Relaxed structures: Pb5SnS5Se

In Pb5SnS5Se, one Se atom in 4 was replaced by Cl or Te. All runs used one cell of 48 atoms, in which the atoms and the lattice relaxed.

Pb5SnS5Se (P3m1), relaxed in r2SCAN (our DFT code):
{"group": "P3m1", "cell": {"a": 4.228, "c": 20.78}, "sites": [["Pb", "1a", 0, 0, 0.4989], ["Pb", "1b", "1/3", "2/3", 0.1666], ["Pb", "1b", "1/3", "2/3", 0.6651], ["Pb", "1c", "2/3", "1/3", 0.3328], ["Pb", "1c", "2/3", "1/3", 0.8312], ["S", "1a", 0, 0, 0.2538], ["S", "1a", 0, 0, 0.7526], ["S", "1b", "1/3", "2/3", 0.42], ["S", "1b", "1/3", "2/3", 0.9192], ["S", "1c", "2/3", "1/3", 0.5863], ["Se", "1c", "2/3", "1/3", 0.0808], ["Sn", "1a", 0, 0, 0.9927]]}

Pb5SnS5Se (P3m1), relaxed in r2SCAN+rVV10 (our DFT code):
{"group": "P3m1", "cell": {"a": 4.205, "c": 20.64}, "sites": [["Pb", "1a", 0, 0, 0.3343], ["Pb", "1a", 0, 0, 0.8328], ["Pb", "1b", "1/3", "2/3", 0.1682], ["Pb", "1b", "1/3", "2/3", 0.6666], ["Pb", "1c", "2/3", "1/3", 0.5004], ["S", "1a", 0, 0, 0.0814], ["S", "1a", 0, 0, 0.5806], ["S", "1b", "1/3", "2/3", 0.4143], ["S", "1c", "2/3", "1/3", 0.248], ["S", "1c", "2/3", "1/3", 0.7468], ["Se", "1b", "1/3", "2/3", 0.9198], ["Sn", "1c", "2/3", "1/3", 0.0069]]}

Pb5SnS5Se (P3m1), relaxed in HSE06 (our DFT code):
{"group": "P3m1", "cell": {"a": 4.224, "c": 20.725}, "sites": [["Pb", "1a", 0, 0, 0.3343], ["Pb", "1a", 0, 0, 0.8325], ["Pb", "1b", "1/3", "2/3", 0.1683], ["Pb", "1b", "1/3", "2/3", 0.6666], ["Pb", "1c", "2/3", "1/3", 0.5005], ["S", "1a", 0, 0, 0.0817], ["S", "1a", 0, 0, 0.5806], ["S", "1b", "1/3", "2/3", 0.4144], ["S", "1c", "2/3", "1/3", 0.2483], ["S", "1c", "2/3", "1/3", 0.7468], ["Se", "1b", "1/3", "2/3", 0.9195], ["Sn", "1c", "2/3", "1/3", 0.0065]]}

Pb5SnS5Se (P3m1), relaxed in LDA (CP2K):
{"group": "P3m1", "cell": {"a": 4.109, "c": 20.206}, "sites": [["Pb", "1a", 0, 0, 0.5008], ["Pb", "1b", "1/3", "2/3", 0.3351], ["Pb", "1b", "1/3", "2/3", 0.8324], ["Pb", "1c", "2/3", "1/3", 0.1694], ["Pb", "1c", "2/3", "1/3", 0.6666], ["S", "1a", 0, 0, 0.248], ["S", "1a", 0, 0, 0.7458], ["S", "1b", "1/3", "2/3", 0.0819], ["S", "1b", "1/3", "2/3", 0.58], ["S", "1c", "2/3", "1/3", 0.414], ["Se", "1c", "2/3", "1/3", 0.9188], ["Sn", "1a", 0, 0, 0.0072]]}

Cl substituting for Se in Pb5SnS5Se (P3m1), 1 in 4, relaxed in r2SCAN (our DFT code):
{"group": "P3m1", "cell": {"a": 8.455, "c": 20.837}, "sites": [["Cl", "1a", 0, 0, 0.9131], ["Pb", "1a", 0, 0, 0.1663], ["Pb", "1a", 0, 0, 0.6636], ["Pb", "1b", "1/3", "2/3", 0.3324], ["Pb", "1b", "1/3", "2/3", 0.8308], ["Pb", "1c", "2/3", "1/3", 0.4979], ["Pb", "3d", 0.0022, 0.5011, 0.6622], ["Pb", "3d", 0.167, 0.334, 0.4977], ["Pb", "3d", 0.3293, 0.1646, 0.3332], ["Pb", "3d", 0.3385, 0.1693, 0.8267], ["Pb", "3d", 0.504, 0.008, 0.1687], ["S", "1a", 0, 0, 0.4167], ["S", "1b", "1/3", "2/3", 0.0752], ["S", "1b", "1/3", "2/3", 0.5841], ["S", "1c", "2/3", "1/3", 0.2483], ["S", "1c", "2/3", "1/3", 0.7514], ["S", "3d", 0.0016, 0.5008, 0.4172], ["S", "3d", 0.1647, 0.3295, 0.2518], ["S", "3d", 0.1658, 0.3316, 0.749], ["S", "3d", 0.3345, 0.1672, 0.5829], ["S", "3d", 0.3415, 0.1708, 0.0866], ["Se", "3d", 0.003, 0.5015, 0.9224], ["Sn", "1c", "2/3", "1/3", 0.0089], ["Sn", "3d", 0.1737, 0.3475, 0.0053]]}

Cl substituting for Se in Pb5SnS5Se (P3m1), 1 in 4, relaxed in PBEsol (our DFT code):
{"group": "P3m1", "cell": {"a": 8.354, "c": 20.563}, "sites": [["Cl", "1a", 0, 0, 0.9179], ["Pb", "1a", 0, 0, 0.1668], ["Pb", "1a", 0, 0, 0.6645], ["Pb", "1b", "1/3", "2/3", 0.333], ["Pb", "1b", "1/3", "2/3", 0.831], ["Pb", "1c", "2/3", "1/3", 0.4987], ["Pb", "3d", 0.003, 0.5015, 0.6634], ["Pb", "3d", 0.1664, 0.3328, 0.4985], ["Pb", "3d", 0.3315, 0.1658, 0.3338], ["Pb", "3d", 0.339, 0.1695, 0.8283], ["Pb", "3d", 0.5024, 0.0048, 0.1689], ["S", "1a", 0, 0, 0.4161], ["S", "1b", "1/3", "2/3", 0.079], ["S", "1b", "1/3", "2/3", 0.5832], ["S", "1c", "2/3", "1/3", 0.2488], ["S", "1c", "2/3", "1/3", 0.7514], ["S", "3d", 0.1666, 0.3332, 0.2499], ["S", "3d", 0.1668, 0.3336, 0.748], ["S", "3d", 0.3333, 0.1666, 0.582], ["S", "3d", 0.3346, 0.1673, 0.0839], ["S", "3d", 0.5001, 0.0001, 0.4159], ["Se", "3d", 0.5, 0.0001, 0.9212], ["Sn", "1c", "2/3", "1/3", 0.006], ["Sn", "3d", 0.1711, 0.3422, 0.0075]]}

Cl substituting for Se in Pb5SnS5Se (P3m1), 1 in 4, relaxed in r2SCAN+rVV10 (our DFT code):
{"group": "P3m1", "cell": {"a": 8.408, "c": 20.709}, "sites": [["Cl", "1a", 0, 0, 0.9149], ["Pb", "1a", 0, 0, 0.1666], ["Pb", "1a", 0, 0, 0.6643], ["Pb", "1b", "1/3", "2/3", 0.3328], ["Pb", "1b", "1/3", "2/3", 0.8311], ["Pb", "1c", "2/3", "1/3", 0.4985], ["Pb", "3d", 0.0027, 0.5014, 0.6631], ["Pb", "3d", 0.1666, 0.3332, 0.4984], ["Pb", "3d", 0.3308, 0.1654, 0.3338], ["Pb", "3d", 0.3391, 0.1695, 0.8279], ["Pb", "3d", 0.5029, 0.0058, 0.1691], ["S", "1a", 0, 0, 0.4163], ["S", "1b", "1/3", "2/3", 0.0766], ["S", "1b", "1/3", "2/3", 0.5837], ["S", "1c", "2/3", "1/3", 0.2482], ["S", "1c", "2/3", "1/3", 0.7515], ["S", "3d", 0.0002, 0.5001, 0.4163], ["S", "3d", 0.166, 0.332, 0.2506], ["S", "3d", 0.1666, 0.3332, 0.7483], ["S", "3d", 0.3334, 0.1667, 0.5822], ["S", "3d", 0.3371, 0.1686, 0.0849], ["Se", "3d", 0.0008, 0.5004, 0.9216], ["Sn", "1c", "2/3", "1/3", 0.0069], ["Sn", "3d", 0.1719, 0.3437, 0.0068]]}

Cl substituting for Se in Pb5SnS5Se (P3m1), 1 in 4, relaxed in LDA (CP2K):
{"group": "P3m1", "cell": {"a": 8.233, "c": 20.267}, "sites": [["Cl", "1a", 0, 0, 0.9174], ["Pb", "1a", 0, 0, 0.1678], ["Pb", "1a", 0, 0, 0.6643], ["Pb", "1b", "1/3", "2/3", 0.3335], ["Pb", "1b", "1/3", "2/3", 0.8304], ["Pb", "1c", "2/3", "1/3", 0.4988], ["Pb", "3d", 0.0031, 0.5016, 0.6631], ["Pb", "3d", 0.1663, 0.3326, 0.4986], ["Pb", "3d", 0.3318, 0.1659, 0.3342], ["Pb", "3d", 0.3389, 0.1695, 0.8277], ["Pb", "3d", 0.5022, 0.0044, 0.1698], ["S", "1a", 0, 0, 0.4163], ["S", "1b", "1/3", "2/3", 0.0797], ["S", "1b", "1/3", "2/3", 0.5831], ["S", "1c", "2/3", "1/3", 0.2492], ["S", "1c", "2/3", "1/3", 0.7511], ["S", "3d", 0.1666, 0.3332, 0.2504], ["S", "3d", 0.1669, 0.3339, 0.7472], ["S", "3d", 0.3332, 0.1666, 0.5817], ["S", "3d", 0.3345, 0.1673, 0.0848], ["S", "3d", 0.5001, 0.0001, 0.4161], ["Se", "3d", 0.5001, 0.0002, 0.9201], ["Sn", "1c", "2/3", "1/3", 0.0056], ["Sn", "3d", 0.1704, 0.3408, 0.0074]]}

Te substituting for Se in Pb5SnS5Se (P3m1), 1 in 4, relaxed in r2SCAN (our DFT code):
{"group": "P3m1", "cell": {"a": 8.472, "c": 20.875}, "sites": [["Pb", "1a", 0, 0, 0.1698], ["Pb", "1a", 0, 0, 0.6687], ["Pb", "1b", "1/3", "2/3", 0.336], ["Pb", "1b", "1/3", "2/3", 0.8352], ["Pb", "1c", "2/3", "1/3", 0.502], ["Pb", "3d", 0.0031, 0.5015, 0.6659], ["Pb", "3d", 0.166, 0.3319, 0.501], ["Pb", "3d", 0.3341, 0.1671, 0.3359], ["Pb", "3d", 0.3444, 0.1722, 0.831], ["Pb", "3d", 0.5001, 0.0002, 0.1709], ["S", "1a", 0, 0, 0.4132], ["S", "1b", "1/3", "2/3", 0.0859], ["S", "1b", "1/3", "2/3", 0.5774], ["S", "1c", "2/3", "1/3", 0.2489], ["S", "1c", "2/3", "1/3", 0.7395], ["S", "3d", 0.1668, 0.3336, 0.7453], ["S", "3d", 0.1669, 0.3338, 0.247], ["S", "3d", 0.3317, 0.1659, 0.0804], ["S", "3d", 0.3332, 0.1666, 0.5788], ["S", "3d", 0.5, 0.0001, 0.4129], ["Se", "3d", 0.5003, 0.0006, 0.919], ["Sn", "1c", "2/3", "1/3", 0.0071], ["Sn", "3d", 0.1691, 0.3382, 0.011], ["Te", "1a", 0, 0, 0.9188]]}

Te substituting for Se in Pb5SnS5Se (P3m1), 1 in 4, relaxed in PBEsol (our DFT code):
{"group": "P3m1", "cell": {"a": 8.367, "c": 20.547}, "sites": [["Pb", "1a", 0, 0, 0.1683], ["Pb", "1a", 0, 0, 0.6667], ["Pb", "1b", "1/3", "2/3", 0.3343], ["Pb", "1b", "1/3", "2/3", 0.8334], ["Pb", "1c", "2/3", "1/3", 0.5002], ["Pb", "3d", 0.0022, 0.5011, 0.6642], ["Pb", "3d", 0.1665, 0.3331, 0.4993], ["Pb", "3d", 0.3326, 0.1663, 0.3343], ["Pb", "3d", 0.3431, 0.1715, 0.8292], ["Pb", "3d", 0.5011, 0.0022, 0.1694], ["S", "1a", 0, 0, 0.4133], ["S", "1b", "1/3", "2/3", 0.0858], ["S", "1b", "1/3", "2/3", 0.5776], ["S", "1c", "2/3", "1/3", 0.2489], ["S", "1c", "2/3", "1/3", 0.7396], ["S", "3d", 0.0021, 0.5011, 0.4147], ["S", "3d", 0.1654, 0.3308, 0.7473], ["S", "3d", 0.1655, 0.331, 0.249], ["S", "3d", 0.3353, 0.1676, 0.5806], ["S", "3d", 0.3358, 0.1679, 0.0827], ["Se", "3d", 0.0026, 0.5013, 0.9212], ["Sn", "1c", "2/3", "1/3", 0.0077], ["Sn", "3d", 0.171, 0.342, 0.0097], ["Te", "1a", 0, 0, 0.9193]]}

Te substituting for Se in Pb5SnS5Se (P3m1), 1 in 4, relaxed in r2SCAN+rVV10 (our DFT code):
{"group": "P3m1", "cell": {"a": 8.43, "c": 20.685}, "sites": [["Pb", "1a", 0, 0, 0.168], ["Pb", "1a", 0, 0, 0.6666], ["Pb", "1b", "1/3", "2/3", 0.3341], ["Pb", "1b", "1/3", "2/3", 0.8335], ["Pb", "1c", "2/3", "1/3", 0.5], ["Pb", "3d", 0.002, 0.501, 0.6641], ["Pb", "3d", 0.1665, 0.3331, 0.4991], ["Pb", "3d", 0.3326, 0.1663, 0.3341], ["Pb", "3d", 0.3426, 0.1713, 0.829], ["Pb", "3d", 0.5011, 0.0021, 0.1692], ["S", "1a", 0, 0, 0.414], ["S", "1b", "1/3", "2/3", 0.0864], ["S", "1b", "1/3", "2/3", 0.578], ["S", "1c", "2/3", "1/3", 0.2497], ["S", "1c", "2/3", "1/3", 0.74], ["S", "3d", 0.0018, 0.5009, 0.4149], ["S", "3d", 0.1655, 0.3311, 0.7475], ["S", "3d", 0.1656, 0.3313, 0.2491], ["S", "3d", 0.335, 0.1675, 0.5808], ["S", "3d", 0.3358, 0.1679, 0.0828], ["Se", "3d", 0.0022, 0.5011, 0.9211], ["Sn", "1c", "2/3", "1/3", 0.0073], ["Sn", "3d", 0.1709, 0.3418, 0.0091], ["Te", "1a", 0, 0, 0.9194]]}

Te substituting for Se in Pb5SnS5Se (P3m1), 1 in 4, relaxed in HSE06 (our DFT code):
{"group": "P3m1", "cell": {"a": 8.482, "c": 20.798}, "sites": [["Pb", "1a", 0, 0, 0.1662], ["Pb", "1a", 0, 0, 0.6642], ["Pb", "1b", "1/3", "2/3", 0.3324], ["Pb", "1b", "1/3", "2/3", 0.8285], ["Pb", "1c", "2/3", "1/3", 0.4982], ["Pb", "3d", 0.0029, 0.5015, 0.1702], ["Pb", "3d", 0.0036, 0.5018, 0.6642], ["Pb", "3d", 0.1652, 0.3304, 0.4997], ["Pb", "3d", 0.3366, 0.1683, 0.3349], ["Pb", "3d", 0.3444, 0.1722, 0.829], ["S", "1a", 0, 0, 0.4161], ["S", "1b", "1/3", "2/3", 0.0903], ["S", "1b", "1/3", "2/3", 0.5797], ["S", "1c", "2/3", "1/3", 0.2527], ["S", "1c", "2/3", "1/3", 0.7417], ["S", "3d", 0.1703, 0.3406, 0.7469], ["S", "3d", 0.1717, 0.3434, 0.2497], ["S", "3d", 0.3179, 0.159, 0.0828], ["S", "3d", 0.3262, 0.1631, 0.581], ["S", "3d", 0.5039, 0.0078, 0.4155], ["Se", "3d", 0.5037, 0.0074, 0.9194], ["Sn", "1c", "2/3", "1/3", 0.9968], ["Sn", "3d", 0.1664, 0.3327, 0.0113], ["Te", "1a", 0, 0, 0.9198]]}

Te substituting for Se in Pb5SnS5Se (P3m1), 1 in 4, relaxed in LDA (CP2K):
{"group": "P3m1", "cell": {"a": 8.242, "c": 20.266}, "sites": [["Pb", "1a", 0, 0, 0.17], ["Pb", "1a", 0, 0, 0.667], ["Pb", "1b", "1/3", "2/3", 0.3355], ["Pb", "1b", "1/3", "2/3", 0.8332], ["Pb", "1c", "2/3", "1/3", 0.5009], ["Pb", "3d", 0.0031, 0.5015, 0.665], ["Pb", "3d", 0.1661, 0.3321, 0.5005], ["Pb", "3d", 0.3337, 0.1668, 0.3358], ["Pb", "3d", 0.3443, 0.1721, 0.8296], ["Pb", "3d", 0.5006, 0.0012, 0.1712], ["S", "1a", 0, 0, 0.4142], ["S", "1b", "1/3", "2/3", 0.0872], ["S", "1b", "1/3", "2/3", 0.5782], ["S", "1c", "2/3", "1/3", 0.2499], ["S", "1c", "2/3", "1/3", 0.7395], ["S", "3d", 0.1669, 0.3339, 0.2482], ["S", "3d", 0.1672, 0.3344, 0.7452], ["S", "3d", 0.332, 0.166, 0.579], ["S", "3d", 0.3324, 0.1662, 0.0821], ["S", "3d", 0.5004, 0.0009, 0.4135], ["Se", "3d", 0.5001, 0.0003, 0.919], ["Sn", "1c", "2/3", "1/3", 0.0071], ["Sn", "3d", 0.17, 0.34, 0.0106], ["Te", "1a", 0, 0, 0.9183]]}
